Crystal record: Pb2Sn2SeS3 (Fmm2)

This crystal was modelled from PbSnS2 (Pmm2; itself made from PbS by substitution) by replacing 25% of the S by Se in an ordered pattern.

The geometry is from LDA (our DFT code, 420 eV cutoff) under symmetry constraints. Values from the machine-learned potential PET-OMAD-S and r2SCAN (our DFT code) follow a separate relaxation.

Computing times, on virtual CPUs of a shared Intel Xeon (Granite Rapids) server
Method | k-points | One run
LDA (our DFT code) | 5×5×5 | 81 s on 1 CPU
r2SCAN (our DFT code) | 5×5×5 | 89 s on 1 CPU
HSE06 (VASP) | 3×3×3 | not given
PET-OMAD-S | n/a | under 1 s on 1 CPU
One run is the wall time to compute the 8-atom cell from scratch, at fixed geometry with those k-points, plus any analysis of its bands, orbitals and charges, which differs between methods.

A machine-learned potential finds that this structure, once disturbed, distorts and gains at least 7 meV per atom. Spin-orbit coupling is left out of the properties listed below, though the crystal holds Pb. The formation energy's elemental references include the S8 molecule.

Property | Method and value
Band gap (eV) | LDA gives 0.00, r2SCAN gives 0.13
Formation energy (eV/atom) | LDA gives −0.544, PET-OMAD-S gives −0.497
Volume per atom (Å³) | LDA gives 24.83, PET-OMAD-S gives 25.55, r2SCAN gives 26.71

It has no band gap in LDA.

The polar vibrations of monochalcogenides of Ge, Sn or Pb are sensitive to the pseudopotential, the basis and, with a narrow gap or none, the k-mesh. Under one functional, two programs can differ on them by tens of cm⁻¹, and even on whether the cell is stable, so a difference between methods needn't come from the functional. At 0 K, LDA finds it unstable, with imaginary vibration at the zone centre (down to 87i cm⁻¹).

The crystal is orthorhombic, Fmm2 (No. 42), with a = 8.223 Å, b = 11.667 Å, c = 8.281 Å. Its sites are Se 4a (0, 0, 0.869); S 4a (0, 0, 0.355), 8b (1/4, 1/4, 0.127); Sn 8d (0.245, 0, 0.131); Pb 8c (0, 0.2450, 0.380). Sn has 4 S at 2.74 to 3.10 and 2 Se at 2.88 to 2.96 Å; Pb has 5 S at 2.87 to 2.94 and 1 Se at 2.98 Å.